Relaxed structures: BeGa2O4

Biaxial strain was applied to BeGa2O4 in the (001) plane. Positive strain is tensile. Indices refer to the conventional cell of the ordered crystal (P21/m). The atoms and the rest of the lattice relaxed, so that the only stress is the imposed one.

BeGa2O4 (P21/m), relaxed in PBE:
{"group": "P2_1/m", "cell": {"a": 7.838, "b": 3.041, "c": 7.846, "beta": 119.43}, "sites": [["Be", "2e", 0.1785, 0.25, 0.7703], ["Ga", "2e", 0.2045, 0.25, 0.3981], ["Ga", "2e", 0.4121, 0.75, 0.1621], ["O", "2e", 0.0622, 0.75, 0.719], ["O", "2e", 0.2964, 0.75, 0.3256], ["O", "2e", 0.3205, 0.25, 0.6689], ["O", "2e", 0.329, 0.25, 0.0113]]}

BeGa2O4 (P21/m), +1.2% biaxial strain in the (001) plane, relaxed in PBE:
{"group": "P2_1/m", "cell": {"a": 7.797, "b": 3.077, "c": 7.864, "beta": 119.14}, "sites": [["Be", "2e", 0.4107, 0.25, 0.1811], ["Ga", "2e", 0.1926, 0.75, 0.8003], ["Ga", "2e", 0.2491, 0.75, 0.4127], ["O", "2e", 0.0306, 0.25, 0.7094], ["O", "2e", 0.3184, 0.25, 0.3321], ["O", "2e", 0.345, 0.75, 0.0651], ["O", "2e", 0.3469, 0.75, 0.6798]]}

BeGa2O4 (P21/m), +2.4% biaxial strain in the (001) plane, relaxed in PBE:
{"group": "P2_1/m", "cell": {"a": 7.748, "b": 3.114, "c": 7.82, "beta": 117.93}, "sites": [["Be", "2e", 0.413, 0.25, 0.1837], ["Ga", "2e", 0.1917, 0.75, 0.805], ["Ga", "2e", 0.2478, 0.75, 0.4131], ["O", "2e", 0.0318, 0.25, 0.7149], ["O", "2e", 0.3184, 0.25, 0.3347], ["O", "2e", 0.3456, 0.75, 0.6801], ["O", "2e", 0.3463, 0.75, 0.0677]]}

BeGa2O4 (P21/m), +3.6% biaxial strain in the (001) plane, relaxed in PBE:
{"group": "P2_1/m", "cell": {"a": 7.702, "b": 3.15, "c": 7.775, "beta": 116.71}, "sites": [["Be", "2e", 0.415, 0.25, 0.1861], ["Ga", "2e", 0.1909, 0.75, 0.8093], ["Ga", "2e", 0.2461, 0.75, 0.4131], ["O", "2e", 0.033, 0.25, 0.72], ["O", "2e", 0.3177, 0.25, 0.3369], ["O", "2e", 0.3446, 0.75, 0.6803], ["O", "2e", 0.3475, 0.75, 0.0701]]}

BeGa2O4 (P21/m), +3.6% biaxial strain in the (001) plane, other dimensions held, relaxed in PBE:
{"group": "P2_1/m", "cell": {"a": 7.915, "b": 3.15, "c": 7.982, "beta": 118.57}, "sites": [["Be", "2e", 0.4112, 0.25, 0.1855], ["Ga", "2e", 0.1968, 0.75, 0.8038], ["Ga", "2e", 0.2425, 0.75, 0.4102], ["O", "2e", 0.0364, 0.25, 0.7142], ["O", "2e", 0.3122, 0.25, 0.3318], ["O", "2e", 0.3459, 0.75, 0.0663], ["O", "2e", 0.3467, 0.75, 0.6775]]}
